Relaxed structures: Pd3Sn

Biaxial strain was applied to Pd3Sn in the (0001) plane. Positive strain is tensile. The atoms and the rest of the lattice relaxed, so that the only stress is the imposed one.

Pd3Sn (P-6m2), -1.2% biaxial strain in the (0001) plane, relaxed in LDA (VASP):
{"group": "P-6m2", "cell": {"a": 2.968, "c": 8.393}, "sites": [["Pd", "1b", 0, 0, 0.5], ["Pd", "2i", "2/3", "1/3", 0.2449], ["Sn", "1a", 0, 0, 0]]}

Pd3Sn (P-6m2), +1.2% biaxial strain in the (0001) plane, relaxed in LDA (VASP):
{"group": "P-6m2", "cell": {"a": 3.04, "c": 8.181}, "sites": [["Pd", "1b", 0, 0, 0.5], ["Pd", "2i", "2/3", "1/3", 0.2443], ["Sn", "1a", 0, 0, 0]]}

Pd3Sn (P-6m2), +2.4% biaxial strain in the (0001) plane, relaxed in LDA (VASP):
{"group": "P-6m2", "cell": {"a": 3.076, "c": 8.076}, "sites": [["Pd", "1b", 0, 0, 0.5], ["Pd", "2i", "2/3", "1/3", 0.2442], ["Sn", "1a", 0, 0, 0]]}

Pd3Sn (P-6m2), +2.4% biaxial strain in the (0001) plane, other dimensions held, relaxed in LDA (VASP):
{"group": "P-6m2", "cell": {"a": 3.076, "c": 8.287}, "sites": [["Pd", "1b", 0, 0, 0.5], ["Pd", "2i", "2/3", "1/3", 0.2434], ["Sn", "1a", 0, 0, 0]]}
